Relaxed structures: TaIrSi

The amount of Ag in TaIrSi was varied, by putting it in place of one Ta atom in cells of 48, 24 and 12 atoms. In each cell the atoms and the lattice relaxed.

TaIrSi (Pnma), relaxed in AM05 (VASP):
{"group": "Pnma", "cell": {"a": 6.356, "b": 3.772, "c": 7.252}, "sites": [["Ir", "4c", 0.1452, 0.25, 0.4359], ["Si", "4c", 0.2327, 0.75, 0.6246], ["Ta", "4c", 0.0246, 0.25, 0.8275]]}

Ag substituting for Ta in TaIrSi (Pnma), 6.25% Ag, relaxed in r2SCAN (our DFT code):
48
Lattice="-6.405 0 -7.2739 6.3927 0 -7.2631 6.3988 -7.5945 0.0054" pbc="T T T"
Si 1.697 -2.869 -13.648
Ta -0.167 -0.947 -13.297
Ta 3.037 -4.748 -12.132
Si 4.932 -6.645 -11.774
Ir 0.902 -2.873 -11.4
Ir 7.361 -6.645 -11.339
Ir 5.465 -4.747 -10.422
Ir -0.934 -0.949 -10.427
Si 1.465 -4.752 -9.993
Si 7.875 -4.723 -9.987
Si 1.477 -0.973 -9.993
Ag 9.734 -6.645 -9.75
Ta 3.331 -2.86 -9.656
Ta 3.343 -6.645 -9.639
Ta 6.538 -6.645 -8.485
Ta 0.124 -2.855 -8.529
Ta 6.523 -2.841 -8.524
Si 4.664 -4.76 -8.16
Si -1.735 -0.936 -8.166
Si 4.649 -0.927 -8.185
Ir 2.252 -4.744 -7.723
Ir 8.651 -4.718 -7.728
Ir -4.147 -0.952 -7.728
Ir 2.252 -0.978 -7.733
Ir 4.136 -2.852 -6.798
Ir -2.263 -2.844 -6.803
Ir 4.106 -6.645 -6.745
Ir 10.584 -6.645 -6.729
Si 8.162 -6.645 -6.368
Si 1.704 -2.827 -6.38
Si 1.726 -6.645 -6.333
Ta 6.243 -4.784 -6.025
Ta -0.161 -4.749 -6.028
Ta -0.155 -0.912 -6.031
Ta 3.049 -4.652 -4.883
Ta -3.35 -1.043 -4.888
Ta 3.044 -0.947 -4.864
Si 4.931 -6.645 -4.518
Si -1.473 -2.877 -4.546
Si 4.926 -2.819 -4.541
Ir 7.327 -6.645 -4.103
Ir 0.909 -2.823 -4.132
Ir 5.453 -4.726 -3.178
Ir -0.946 -0.97 -3.184
Si 1.471 -0.944 -2.724
Ta 3.337 -2.836 -2.388
Ta 6.571 -6.645 -1.234
Si 4.655 -4.768 -0.917

Ag substituting for Ta in TaIrSi (Pnma), 6.25% Ag, relaxed in PBEsol (our DFT code):
48
Lattice="-6.369 0 -7.2565 6.3557 0 -7.2448 6.3624 -7.5843 0.0058" pbc="T T T"
Si 1.681 -2.864 -13.611
Ta -0.17 -0.946 -13.26
Ta 3.017 -4.742 -12.107
Si 4.898 -6.636 -11.746
Ir 0.896 -2.87 -11.365
Ir 7.321 -6.636 -11.304
Ir 5.433 -4.741 -10.402
Ir -0.929 -0.947 -10.408
Si 1.462 -4.746 -9.966
Si 7.841 -4.717 -9.962
Si 1.479 -0.971 -9.968
Ag 9.683 -6.636 -9.708
Ta 3.325 -6.636 -9.609
Ta 3.316 -2.86 -9.627
Ta 6.506 -6.636 -8.471
Ta 0.126 -2.852 -8.514
Ta 6.489 -2.837 -8.508
Si 4.626 -0.924 -8.167
Si 4.644 -4.753 -8.143
Si -1.718 -0.935 -8.149
Ir 2.237 -4.736 -7.697
Ir 8.599 -4.714 -7.702
Ir -4.125 -0.952 -7.703
Ir 2.237 -0.975 -7.708
Ir -2.249 -2.842 -6.796
Ir 4.113 -2.847 -6.79
Ir 4.083 -6.636 -6.741
Ir 10.522 -6.636 -6.718
Si 1.687 -2.824 -6.361
Si 1.708 -6.636 -6.318
Si 8.107 -6.636 -6.346
Ta 6.203 -4.779 -6.004
Ta -0.163 -4.742 -6.009
Ta -0.16 -0.909 -6.01
Ta 3.03 -4.656 -4.877
Ta -3.333 -1.033 -4.882
Ta 3.024 -0.946 -4.856
Si 4.892 -6.636 -4.508
Si -1.473 -2.871 -4.538
Si 4.889 -2.817 -4.532
Ir 7.286 -6.636 -4.082
Ir 0.903 -2.818 -4.115
Ir 5.418 -4.722 -3.176
Ir -0.944 -0.966 -3.182
Si 1.469 -0.942 -2.716
Ta 3.323 -2.828 -2.376
Ta 6.537 -6.636 -1.235
Si 4.633 -4.764 -0.917

Ag substituting for Ta in TaIrSi (Pnma), 12.5% Ag, relaxed in r2SCAN (our DFT code):
24
Lattice="-6.3923 3.8213 -0.0077 6.3923 3.8213 0.0077 -0.0088 -3.8213 -7.256" pbc="T T T"
Ir -2.273 0.955 -6.737
Ir 4.191 0.955 -6.743
Si 1.734 0.955 -6.388
Si -4.66 0.955 -6.335
Ta -0.159 -0.93 -6.028
Ta -0.159 2.841 -6.028
Ta 3.046 2.764 -4.852
Ta -3.346 2.968 -4.86
Si -1.483 0.955 -4.516
Si 4.963 0.955 -4.512
Ir 0.882 0.955 -4.144
Ir 0.974 4.777 -4.076
Ir -0.939 -0.973 -3.179
Ir -0.939 2.884 -3.179
Si 1.477 2.847 -2.713
Si -4.915 2.885 -2.721
Ag -3.046 0.955 -2.468
Ta 3.315 0.955 -2.388
Ta 0.148 0.955 -1.277
Ta 0.11 4.777 -1.223
Si -1.752 2.87 -0.915
Si 4.64 2.862 -0.907
Ir 2.24 2.829 -0.437
Ir -4.153 2.903 -0.445

Ag substituting for Ta in TaIrSi (Pnma), 12.5% Ag, relaxed in PBEsol (our DFT code):
24
Lattice="-6.3514 3.8159 -0.0071 6.3514 3.8159 0.0071 -0.0081 -3.8159 -7.2383" pbc="T T T"
Ir -2.257 0.954 -6.734
Ir 4.159 0.954 -6.735
Si 1.717 0.954 -6.367
Si -4.639 0.954 -6.318
Ta -0.161 -0.928 -6.008
Ta -0.161 2.836 -6.008
Ta -3.325 2.954 -4.853
Ta 3.026 2.77 -4.846
Si -1.483 0.954 -4.507
Si 4.924 0.954 -4.506
Ir 0.881 0.954 -4.124
Ir 0.969 4.77 -4.057
Ir -0.935 -0.97 -3.176
Ir -0.935 2.878 -3.176
Si 1.478 2.845 -2.705
Si -4.873 2.879 -2.712
Ag -3.021 0.954 -2.449
Ta 3.302 0.954 -2.377
Ta 0.15 0.954 -1.279
Ta 0.113 4.77 -1.226
Si -1.736 2.862 -0.915
Si 4.615 2.862 -0.908
Ir 2.222 2.825 -0.432
Ir -4.129 2.899 -0.439

Ag substituting for Ta in TaIrSi (Pnma), 25% Ag, relaxed in r2SCAN (our DFT code):
12
Lattice="0 -3.8536 0 -6.3783 0 0.004 0.0046 0 -7.2493" pbc="T T T"
Ir -2.187 -2.89 -6.722
Si -4.608 -2.89 -6.348
Ta -0.145 -0.963 -6.022
Ta -3.317 -0.963 -4.859
Si -1.426 -2.89 -4.508
Ir -5.417 -2.89 -4.096
Ir -0.936 -0.963 -3.206
Si -4.941 -0.963 -2.7
Ag -3.069 -2.89 -2.436
Ta -6.258 -2.89 -1.219
Si -1.768 -0.963 -0.926
Ir -4.171 -0.963 -0.431

Ag substituting for Ta in TaIrSi (Pnma), 25% Ag, relaxed in PBEsol (our DFT code):
12
Lattice="0 -3.8428 0 -6.3352 0 -0.0003 -0.0003 0 -7.2362" pbc="T T T"
Ir -2.173 -2.882 -6.725
Si -4.584 -2.882 -6.331
Ta -0.15 -0.961 -6.01
Ta -3.299 -0.961 -4.853
Si -1.435 -2.882 -4.505
Ir -5.393 -2.882 -4.083
Ir -0.938 -0.961 -3.2
Si -4.894 -0.961 -2.703
Ag -3.045 -2.882 -2.423
Ta -6.205 -2.882 -1.227
Si -1.75 -0.961 -0.929
Ir -4.146 -0.961 -0.432

Ag substituting for Ta in TaIrSi (Pnma), 25% Ag, relaxed in AM05 (VASP):
12
Lattice="0 -3.8376 0 -6.3224 0 0.002 0.0023 0 -7.2318" pbc="T T T"
Ir -2.169 -2.878 -6.725
Si -4.576 -2.878 -6.323
Ta -0.149 -0.959 -6.004
Ta -3.291 -0.959 -4.853
Si -1.433 -2.878 -4.503
Ir -5.38 -2.878 -4.074
Ir -0.934 -0.959 -3.198
Si -4.879 -0.959 -2.698
Ag -3.035 -2.878 -2.418
Ta -6.192 -2.878 -1.226
Si -1.746 -0.959 -0.929
Ir -4.138 -0.959 -0.429
